Relaxed structures: Cu2HgSiSe2Te2

One point defect at a time was put into Cu2HgSiSe2Te2: Si vacancy; Hg-on-Si antisite. The perfect cell has 32 atoms. Its lattice was held, and the atoms relaxed.

A neutral Si vacancy in Cu2HgSiSe2Te2 (Fmm2), 32-atom cell, relaxed in r2SCAN:
{"group": "Imm2", "cell": {"a": 8.489, "b": 16.872, "c": 11.294}, "sites": [["Cu", "8e", 0.2477, 0.1304, 0.0045], ["Cu", "8e", 0.2488, 0.383, 0.9974], ["Hg", "2a", 0, 0, 0.7465], ["Hg", "2b", 0, 0.5, 0.7808], ["Hg", "4d", 0, 0.2419, 0.2195], ["Se", "4d", 0, 0.1141, 0.0953], ["Se", "4d", 0, 0.1367, 0.6092], ["Se", "4d", 0, 0.3593, 0.6109], ["Se", "4d", 0, 0.39, 0.1063], ["Si", "2b", 0, 0.5, 0.2299], ["Si", "4d", 0, 0.2485, 0.7296], ["Te", "4c", 0.1958, 0, 0.3632], ["Te", "4c", 0.2236, 0.5, 0.3798], ["Te", "8e", 0.234, 0.2536, 0.8725]]}

A neutral Si vacancy in Cu2HgSiSe2Te2 (Fmm2), 32-atom cell, relaxed in PBEsol:
{"group": "Imm2", "cell": {"a": 8.397, "b": 16.692, "c": 11.254}, "sites": [["Cu", "8e", 0.2468, 0.1295, 0.0066], ["Cu", "8e", 0.2494, 0.3829, 0.9967], ["Hg", "2a", 0, 0, 0.7423], ["Hg", "2b", 0, 0.5, 0.7725], ["Hg", "4d", 0, 0.2437, 0.2181], ["Se", "4d", 0, 0.1113, 0.1016], ["Se", "4d", 0, 0.1356, 0.606], ["Se", "4d", 0, 0.3611, 0.6107], ["Se", "4d", 0, 0.3891, 0.1032], ["Si", "2b", 0, 0.5, 0.231], ["Si", "4d", 0, 0.2483, 0.7308], ["Te", "4c", 0.1939, 0, 0.3613], ["Te", "4c", 0.2267, 0.5, 0.3815], ["Te", "8e", 0.2359, 0.2527, 0.8744]]}

A neutral Hg-on-Si antisite in Cu2HgSiSe2Te2 (Fmm2), 32-atom cell, relaxed in r2SCAN:
{"group": "Imm2", "cell": {"a": 8.489, "b": 16.872, "c": 11.294}, "sites": [["Cu", "8e", 0.2412, 0.3704, 0.4924], ["Cu", "8e", 0.246, 0.3754, 0.0105], ["Hg", "2a", 0, 0, 0.2147], ["Hg", "2a", 0, 0, 0.7425], ["Hg", "2b", 0, 0.5, 0.7603], ["Hg", "4d", 0, 0.2371, 0.2283], ["Se", "4d", 0, 0.1231, 0.0759], ["Se", "4d", 0, 0.1412, 0.6108], ["Se", "4d", 0, 0.3641, 0.608], ["Se", "4d", 0, 0.3863, 0.1163], ["Si", "2b", 0, 0.5, 0.2291], ["Si", "4d", 0, 0.2533, 0.7295], ["Te", "4c", 0.2247, 0.5, 0.3755], ["Te", "4c", 0.2287, 0, 0.3908], ["Te", "8e", 0.2332, 0.2558, 0.8706]]}

A neutral Hg-on-Si antisite in Cu2HgSiSe2Te2 (Fmm2), 32-atom cell, relaxed in PBEsol:
{"group": "Imm2", "cell": {"a": 8.397, "b": 16.692, "c": 11.254}, "sites": [["Cu", "8e", 0.2409, 0.3705, 0.4931], ["Cu", "8e", 0.2469, 0.3754, 0.011], ["Hg", "2a", 0, 0, 0.2151], ["Hg", "2a", 0, 0, 0.7389], ["Hg", "2b", 0, 0.5, 0.7559], ["Hg", "4d", 0, 0.2397, 0.2266], ["Se", "4d", 0, 0.1236, 0.0766], ["Se", "4d", 0, 0.1399, 0.6095], ["Se", "4d", 0, 0.3656, 0.6072], ["Se", "4d", 0, 0.3854, 0.1142], ["Si", "2b", 0, 0.5, 0.2306], ["Si", "4d", 0, 0.2534, 0.7309], ["Te", "4c", 0.2273, 0.5, 0.3768], ["Te", "4c", 0.2292, 0, 0.3908], ["Te", "8e", 0.2352, 0.2559, 0.8722]]}
